Relaxed structures: Ta2Pd9Te

In Ta2Pd9Te, one Ta atom in 4 was replaced by V or Nb. All runs used one cell of 24 atoms, in which the atoms and the lattice relaxed.

Ta2Pd9Te (P4/mmm), relaxed in r2SCAN:
{"group": "P4/mmm", "cell": {"a": 3.956, "c": 12.217}, "sites": [["Pd", "1c", 0.5, 0.5, 0], ["Pd", "2e", 0, 0.5, 0.5], ["Pd", "2h", 0.5, 0.5, 0.3443], ["Pd", "4i", 0, 0.5, 0.1873], ["Ta", "2g", 0, 0, 0.3325], ["Te", "1a", 0, 0, 0]]}

Ta2Pd9Te (P4/mmm), relaxed in PBEsol:
{"group": "P4/mmm", "cell": {"a": 3.934, "c": 12.062}, "sites": [["Pd", "1c", 0.5, 0.5, 0], ["Pd", "2e", 0, 0.5, 0.5], ["Pd", "2h", 0.5, 0.5, 0.3428], ["Pd", "4i", 0, 0.5, 0.1849], ["Ta", "2g", 0, 0, 0.332], ["Te", "1a", 0, 0, 0]]}

Ta2Pd9Te (P4/mmm), relaxed in r2SCAN+D3(BJ):
{"group": "P4/mmm", "cell": {"a": 3.937, "c": 12.112}, "sites": [["Pd", "1c", 0.5, 0.5, 0], ["Pd", "2e", 0, 0.5, 0.5], ["Pd", "2h", 0.5, 0.5, 0.3435], ["Pd", "4i", 0, 0.5, 0.1857], ["Ta", "2g", 0, 0, 0.3322], ["Te", "1a", 0, 0, 0]]}

Ta2Pd9Te (P4/mmm), relaxed in HSE06:
{"group": "P4/mmm", "cell": {"a": 3.947, "c": 12.183}, "sites": [["Pd", "1c", 0.5, 0.5, 0], ["Pd", "2e", 0, 0.5, 0.5], ["Pd", "2h", 0.5, 0.5, 0.3445], ["Pd", "4i", 0, 0.5, 0.1865], ["Ta", "2g", 0, 0, 0.3312], ["Te", "1a", 0, 0, 0]]}

V substituting for Ta in Ta2Pd9Te (P4/mmm), 1 in 4, spin-polarized, relaxed in r2SCAN:
{"group": "I4mm", "cell": {"a": 5.593, "c": 24.225}, "sites": [["Pd", "4b", 0, 0.5, 0.1715], ["Pd", "4b", 0, 0.5, 0.3289], ["Pd", "4b", 0, 0.5, 0.4995], ["Pd", "8c", 0.2495, 0.2495, 0.7507], ["Pd", "8c", 0.2496, 0.2496, 0.9071], ["Pd", "8c", 0.2498, 0.2498, 0.593], ["Ta", "2a", 0, 0, 0.3328], ["Ta", "2a", 0, 0, 0.6659], ["Ta", "2a", 0, 0, 0.8312], ["Te", "2a", 0, 0, 0.0008], ["Te", "2a", 0, 0, 0.5016], ["V", "2a", 0, 0, 0.165]]}

V substituting for Ta in Ta2Pd9Te (P4/mmm), 1 in 4, spin-polarized, relaxed in PBEsol:
{"group": "I4mm", "cell": {"a": 5.551, "c": 23.976}, "sites": [["Pd", "4b", 0, 0.5, 0.1709], ["Pd", "4b", 0, 0.5, 0.3292], ["Pd", "4b", 0, 0.5, 0.4991], ["Pd", "8c", 0.2492, 0.2492, 0.0924], ["Pd", "8c", 0.2497, 0.2497, 0.9081], ["Pd", "8c", 0.2498, 0.2498, 0.2502], ["Ta", "2a", 0, 0, 0.3331], ["Ta", "2a", 0, 0, 0.666], ["Ta", "2a", 0, 0, 0.8316], ["Te", "2a", 0, 0, 0.0006], ["Te", "2a", 0, 0, 0.5028], ["V", "2a", 0, 0, 0.1649]]}

V substituting for Ta in Ta2Pd9Te (P4/mmm), 1 in 4, spin-polarized, relaxed in r2SCAN+D3(BJ):
{"group": "I4mm", "cell": {"a": 5.563, "c": 24.029}, "sites": [["Pd", "4b", 0, 0.5, 0.1712], ["Pd", "4b", 0, 0.5, 0.3291], ["Pd", "4b", 0, 0.5, 0.4996], ["Pd", "8c", 0.2496, 0.2496, 0.9078], ["Pd", "8c", 0.2498, 0.2498, 0.7506], ["Pd", "8c", 0.25, 0.25, 0.0923], ["Ta", "2a", 0, 0, 0.3329], ["Ta", "2a", 0, 0, 0.6659], ["Ta", "2a", 0, 0, 0.8313], ["Te", "2a", 0, 0, 0.0008], ["Te", "2a", 0, 0, 0.5016], ["V", "2a", 0, 0, 0.1649]]}

V substituting for Ta in Ta2Pd9Te (P4/mmm), 1 in 4, spin-polarized, relaxed in HSE06:
{"group": "I4mm", "cell": {"a": 5.59, "c": 24.113}, "sites": [["Pd", "4b", 0, 0.5, 0.1716], ["Pd", "4b", 0, 0.5, 0.3292], ["Pd", "4b", 0, 0.5, 0.4997], ["Pd", "8c", 0.2489, 0.2489, 0.7512], ["Pd", "8c", 0.2492, 0.2492, 0.5921], ["Pd", "8c", 0.2497, 0.2497, 0.9076], ["Ta", "2a", 0, 0, 0.3329], ["Ta", "2a", 0, 0, 0.6645], ["Ta", "2a", 0, 0, 0.8317], ["Te", "2a", 0, 0, 0.0008], ["Te", "2a", 0, 0, 0.5007], ["V", "2a", 0, 0, 0.1651]]}

Nb substituting for Ta in Ta2Pd9Te (P4/mmm), 1 in 4, relaxed in r2SCAN:
{"group": "I4mm", "cell": {"a": 5.597, "c": 24.428}, "sites": [["Nb", "2a", 0, 0, 0.166], ["Pd", "4b", 0, 0.5, 0.1722], ["Pd", "4b", 0, 0.5, 0.3281], ["Pd", "4b", 0, 0.5, 0.4994], ["Pd", "8c", 0.2494, 0.2494, 0.7503], ["Pd", "8c", 0.2495, 0.2495, 0.5934], ["Pd", "8c", 0.25, 0.25, 0.4064], ["Ta", "2a", 0, 0, 0.3335], ["Ta", "2a", 0, 0, 0.6663], ["Ta", "2a", 0, 0, 0.8337], ["Te", "2a", 0, 0, 0], ["Te", "2a", 0, 0, 0.5008]]}

Nb substituting for Ta in Ta2Pd9Te (P4/mmm), 1 in 4, relaxed in PBEsol:
{"group": "I4mm", "cell": {"a": 5.564, "c": 24.117}, "sites": [["Nb", "2a", 0, 0, 0.1657], ["Pd", "4b", 0, 0.5, 0.1714], ["Pd", "4b", 0, 0.5, 0.3288], ["Pd", "4b", 0, 0.5, 0.4995], ["Pd", "8c", 0.2496, 0.2496, 0.7502], ["Pd", "8c", 0.2497, 0.2497, 0.5922], ["Pd", "8c", 0.25, 0.25, 0.4076], ["Ta", "2a", 0, 0, 0.3337], ["Ta", "2a", 0, 0, 0.666], ["Ta", "2a", 0, 0, 0.8339], ["Te", "2a", 0, 0, 0], ["Te", "2a", 0, 0, 0.5007]]}

Nb substituting for Ta in Ta2Pd9Te (P4/mmm), 1 in 4, relaxed in r2SCAN+D3(BJ):
{"group": "I4mm", "cell": {"a": 5.569, "c": 24.214}, "sites": [["Nb", "2a", 0, 0, 0.1659], ["Pd", "4b", 0, 0.5, 0.1718], ["Pd", "4b", 0, 0.5, 0.3285], ["Pd", "4b", 0, 0.5, 0.4994], ["Pd", "8c", 0.2494, 0.2494, 0.7503], ["Pd", "8c", 0.2496, 0.2496, 0.5926], ["Pd", "8c", 0.25, 0.25, 0.4072], ["Ta", "2a", 0, 0, 0.3336], ["Ta", "2a", 0, 0, 0.6661], ["Ta", "2a", 0, 0, 0.8339], ["Te", "2a", 0, 0, 0], ["Te", "2a", 0, 0, 0.5007]]}

Nb substituting for Ta in Ta2Pd9Te (P4/mmm), 1 in 4, relaxed in HSE06:
{"group": "I4mm", "cell": {"a": 5.582, "c": 24.35}, "sites": [["Nb", "2a", 0, 0, 0.1652], ["Pd", "4b", 0, 0.5, 0.1723], ["Pd", "4b", 0, 0.5, 0.3279], ["Pd", "4b", 0, 0.5, 0.4994], ["Pd", "8c", 0.2495, 0.2495, 0.7502], ["Pd", "8c", 0.2497, 0.2497, 0.5931], ["Pd", "8c", 0.25, 0.25, 0.4068], ["Ta", "2a", 0, 0, 0.3342], ["Ta", "2a", 0, 0, 0.6658], ["Ta", "2a", 0, 0, 0.8343], ["Te", "2a", 0, 0, 0], ["Te", "2a", 0, 0, 0.5009]]}
